Tetragonal TaCoCu2Al4 from first principles

TaCoCu2Al4 was built from TiCoNi2Al4 (P4/mmm; itself made from NiAl by substitution) by replacing Ti by Ta, then replacing Ni by Cu.

How was it computed?
The geometry is from PBEsol (VASP, 500 eV cutoff) under symmetry constraints. Values from the machine-learned potential MACE-MPA-0 follow a separate relaxation.

Computing times, on virtual CPUs of a shared Intel Xeon server
Method | k-points | One run
PBEsol (VASP) | 9×9×6 | not given
r2SCAN (GPAW) | 9×9×6 | 3.5 min on 8 CPUs
MS-PBEl (VASP) | 9×9×6 | not given
MACE-MPA-0 | n/a | under 1 s on 1 CPU
PBEsol+DMFT (w2dynamics) | 10×10×6 | not given
One run is the wall time to compute the 8-atom cell from scratch, at fixed geometry with those k-points, plus any analysis of its bands, orbitals and charges, which differs between methods. DMFT's k-points and times are for primitive cells, which can have fewer atoms, and one run covers its bands and all the iterations of its loop.

A machine-learned potential finds that this structure, once disturbed, distorts and gains at least 63 meV per atom. Bulk TaCoCu2Al4 was computed with parallel spins. At its relaxed geometry under PBEsol, the lower of two antiparallel starts ends within 15 meV per magnetic atom, so the true order is left open.

Where are the atoms?
The crystal is tetragonal (P4/mmm). Its primitive cell in JSON:
{"lattice_angstrom": [[4.0263, 0.0, 0.0], [0.0, 4.0263, 0.0], [0.0, 0.0, 6.6882]], "species": ["Al", "Al", "Al", "Al", "Ta", "Co", "Cu", "Cu"], "fractional": [[0.5, 0.0, 0.7385], [0.0, 0.5, 0.7385], [0.5, 0.0, 0.2615], [0.0, 0.5, 0.2615], [0.5, 0.5, 0.0], [0.0, 0.0, 0.0], [0.0, 0.0, 0.5], [0.5, 0.5, 0.5]]}

What does the calculation predict?
Formation energy (eV/atom): PBEsol gives −0.182, MACE-MPA-0 gives −0.203
Spin moment per atom (μB): PBEsol gives 0.05
Volume per atom (Å³): PBEsol gives 13.55, MACE-MPA-0 gives 13.80
Bulk modulus (GPa): MACE-MPA-0 gives 151

It has no band gap in PBEsol, and the states at the Fermi level are mainly Co d and Ta d. r2SCAN in the program GPAW disagrees on the spin moment per atom, giving 0.21 μB. The force field EAM has no result, as it relaxes the parent to another structure. Dynamical mean-field theory (PBEsol+DMFT in w2dynamics; U = 7.3 eV and J = 0.88 eV on Co d) describes the paramagnet at 600 K. Such results depend on U and J. The paramagnet is a Fermi liquid. It has a mass enhancement of 1.3 and no large unscreened d moment.

What is known of its stability?
At 0 K, MACE-MPA-0 finds a vibration that is very soft or unstable.